Relaxed structures: Ba2RuTaO6

Biaxial strain was applied to Ba2RuTaO6 in the (001) plane. Positive strain is tensile. The atoms and the rest of the lattice relaxed, so that the only stress is the imposed one.

Ba2RuTaO6 (P4/mmm), +1% biaxial strain in the (001) plane, spin-polarized, relaxed in PBE (VASP):
{"group": "P4/mmm", "cell": {"a": 4.136, "c": 8.097}, "sites": [["Ba", "2h", 0.5, 0.5, 0.2709], ["O", "2e", 0, 0.5, 0.5], ["O", "2f", 0, 0.5, 0], ["O", "2g", 0, 0, 0.2426], ["Ru", "1b", 0, 0, 0.5], ["Ta", "1a", 0, 0, 0]]}

Ba2RuTaO6 (P4/mmm), +1% biaxial strain in the (001) plane, spin-polarized, relaxed in PBEsol (SIESTA):
{"group": "P4/mmm", "cell": {"a": 4.09, "c": 7.998}, "sites": [["Ba", "2h", 0.5, 0.5, 0.2689], ["O", "2e", 0, 0.5, 0.5], ["O", "2f", 0, 0.5, 0], ["O", "2g", 0, 0, 0.2436], ["Ru", "1b", 0, 0, 0.5], ["Ta", "1a", 0, 0, 0]]}

Ba2RuTaO6 (P4/mmm), +2% biaxial strain in the (001) plane, spin-polarized, relaxed in PBE (VASP):
{"group": "P4/mmm", "cell": {"a": 4.177, "c": 8.059}, "sites": [["Ba", "2h", 0.5, 0.5, 0.2706], ["O", "2e", 0, 0.5, 0.5], ["O", "2f", 0, 0.5, 0], ["O", "2g", 0, 0, 0.2427], ["Ru", "1b", 0, 0, 0.5], ["Ta", "1a", 0, 0, 0]]}

Ba2RuTaO6 (P4/mmm), +2% biaxial strain in the (001) plane, spin-polarized, relaxed in PBEsol (SIESTA):
{"group": "P4/mmm", "cell": {"a": 4.131, "c": 7.962}, "sites": [["Ba", "2h", 0.5, 0.5, 0.2687], ["O", "2e", 0, 0.5, 0.5], ["O", "2f", 0, 0.5, 0], ["O", "2g", 0, 0, 0.2437], ["Ru", "1b", 0, 0, 0.5], ["Ta", "1a", 0, 0, 0]]}

Ba2RuTaO6 (P4/mmm), +3% biaxial strain in the (001) plane, spin-polarized, relaxed in PBE (VASP):
{"group": "P4/mmm", "cell": {"a": 4.218, "c": 8.023}, "sites": [["Ba", "2h", 0.5, 0.5, 0.2704], ["O", "2e", 0, 0.5, 0.5], ["O", "2f", 0, 0.5, 0], ["O", "2g", 0, 0, 0.2429], ["Ru", "1b", 0, 0, 0.5], ["Ta", "1a", 0, 0, 0]]}

Ba2RuTaO6 (P4/mmm), +3% biaxial strain in the (001) plane, spin-polarized, relaxed in PBEsol (SIESTA):
{"group": "P4/mmm", "cell": {"a": 4.171, "c": 7.929}, "sites": [["Ba", "2h", 0.5, 0.5, 0.2686], ["O", "2e", 0, 0.5, 0.5], ["O", "2f", 0, 0.5, 0], ["O", "2g", 0, 0, 0.2438], ["Ru", "1b", 0, 0, 0.5], ["Ta", "1a", 0, 0, 0]]}

Ba2RuTaO6 (P4/mmm), +3% biaxial strain in the (001) plane, other dimensions held, spin-polarized, relaxed in PBE (VASP):
{"group": "P4/mmm", "cell": {"a": 4.218, "c": 8.137}, "sites": [["Ba", "2h", 0.5, 0.5, 0.2713], ["O", "2e", 0, 0.5, 0.5], ["O", "2f", 0, 0.5, 0], ["O", "2g", 0, 0, 0.2415], ["Ru", "1b", 0, 0, 0.5], ["Ta", "1a", 0, 0, 0]]}

Ba2RuTaO6 (P4/mmm), +3% biaxial strain in the (001) plane, other dimensions held, spin-polarized, relaxed in PBEsol (SIESTA):
{"group": "P4/mmm", "cell": {"a": 4.171, "c": 8.034}, "sites": [["Ba", "2h", 0.5, 0.5, 0.2696], ["O", "2e", 0, 0.5, 0.5], ["O", "2f", 0, 0.5, 0], ["O", "2g", 0, 0, 0.2427], ["Ru", "1b", 0, 0, 0.5], ["Ta", "1a", 0, 0, 0]]}
